Computed properties of Cs2HgSnSe4 (I-4)

This crystal was derived from Rb2HgGeSe4 (I-4) by replacing Rb by Cs, then replacing Ge by Sn.

How was it computed?
The geometry is from HSE06 (our DFT code, 420 eV cutoff) under symmetry constraints. Values from r2SCAN (our DFT code) and the machine-learned potential PET-OMAD-S follow a separate relaxation.

Computing times, on virtual CPUs of a shared AMD EPYC server
Method | k-points | One run
HSE06 (our DFT code) | 3×3×3 | 57 s on 2 CPUs
r2SCAN (our DFT code) | 5×5×5 | 1.7 min on 1 CPU
SCAN (GPAW) | 5×5×5 | not given
DD-r2SCANH (our DFT code) | 3×3×3 | 73 s on 2 CPUs
PET-OMAD-S | n/a | under 1 s on 1 CPU
One run is the wall time to compute the 8-atom cell from scratch, at fixed geometry with those k-points, plus any analysis of its bands, orbitals and charges, which differs between methods. One run of DD-r2SCANH (our DFT code) leaves out the run for its permittivity. Semilocal runs correct the energies, forces and stresses of HSE06 (our DFT code) for a coarse k-mesh, and a single run's time leaves them out.

Spin-orbit coupling is left out of the properties listed below, though the crystal holds Hg.

Where are the atoms?
The crystal is tetragonal (I-4). Its primitive cell in extended XYZ format, in Å:
8
Lattice="-4.0273 4.0273 4.5831 4.0273 -4.0273 4.5831 4.0273 4.0273 -4.5831" pbc="T T T"
Sn 0 4.027 2.292
Se -1.193 2.179 3.568
Se 1.849 2.834 1.015
Se 5.22 1.849 -1.015
Se 2.179 1.193 5.598
Cs 0 0 0
Cs 4.027 0 2.292
Hg 0 0 4.583

What does the calculation predict?
Band gap (eV): HSE06 gives 1.77, r2SCAN gives 1.28
Formation energy (eV/atom): HSE06 gives −0.836, r2SCAN gives −0.881, PET-OMAD-S gives −0.729
Volume per atom (Å³): HSE06 gives 37.17, r2SCAN gives 36.64, PET-OMAD-S gives 35.16
Harmonic-mean electron mass (m_e): r2SCAN gives 0.349
Harmonic-mean hole mass (m_e): r2SCAN gives 0.80

In HSE06 the gap is direct. The hybrid DD-r2SCANH in our DFT code disagrees on the band gap, giving 2.25 eV. LDA in the program GPAW disagrees on the band gap, giving 0.83 eV.

What is known of its stability?
At 0 K, HSE06 finds no imaginary vibration at the zone centre, though PBEsol in our DFT code finds almost no stiffness against one strain.